Computed properties of In5Al3N4Sb4 (R3m)

This crystal was modelled from In5Al3As4Sb4 (R3m; itself made from InAs by substitution) by replacing As by N.

We optimised the atoms and lattice with plane-wave r2SCAN in our DFT code, keeping the symmetry. For comparison we relaxed it with the hybrid HSE06 (our DFT code) and PBEsol (our DFT code).

Computing times, on virtual CPUs of a shared AMD EPYC server
Method | k-points | One run
r2SCAN (our DFT code) | 8×8×8 | 3.2 min on 2 CPUs
r2SCAN (VASP) | 8×8×8 | not given
PBEsol (our DFT code) | 8×8×8 | 3.1 min on 1 CPU
HSE06 (our DFT code) | 8×8×8 | 2.1 min on 16 CPUs
HSE03 (our DFT code) | 8×8×8 | 2.1 min on 16 CPUs
One run is the wall time to compute the 16-atom cell from scratch, at fixed geometry with those k-points, plus any analysis of its bands, orbitals and charges, which differs between methods.

An atom moved by 2.0 Å as the cell relaxed, so its bonds may not be those that it was built with. The cell's proportions changed by 48% as it relaxed. A machine-learned potential finds that this structure, once disturbed, distorts and gains at least 24 meV per atom. HSE06 tends to make a metal's bands too wide and its moments too large, so a GGA is often nearer to measurement. The density of states is a broadened average over interpolated bands, and can be 20% or more from the value at the Fermi level itself.

Property | r2SCAN | HSE06 | PBEsol
Formation energy (eV/atom) | −0.051 | 0.022 | −0.024
Volume per atom (Å³) | 21.06 | 20.78 | 20.39
Density of states within 0.4 eV of E_F (states/eV per atom) | 0.31 | 0.27 | 0.32

It has no band gap in r2SCAN. It has none in HSE06 or HSE03 either.

At 0 K, the machine-learned potential PET-OMAD-S finds it unstable, with imaginary vibration at the zone centre (down to 25i cm⁻¹).

data_In5Al3N4Sb4
_symmetry_space_group_name_H-M 'R3m'
_symmetry_Int_Tables_number 160
_cell_length_a 3.422
_cell_length_b 3.422
_cell_length_c 99.661
_cell_angle_alpha 90
_cell_angle_beta 90
_cell_angle_gamma 120
loop_
_atom_site_label
_atom_site_fract_x
_atom_site_fract_y
_atom_site_fract_z
Al1 0 0 0.3404
Al2 0 0 0.0834
Al3 0 0 0.6196
N1 0 0 0.0015
N2 0 0 0.359
N3 0 0 0.499
N4 0 0 0.6379
In1 0 0 0.7008
In2 0 0 0.4767
In3 0 0 0.8401
In4 0 0 0.2336
In5 0 0 0.9798
Sb1 0 0 0.7304
Sb2 0 0 0.1106
Sb3 0 0 0.8693
Sb4 0 0 0.268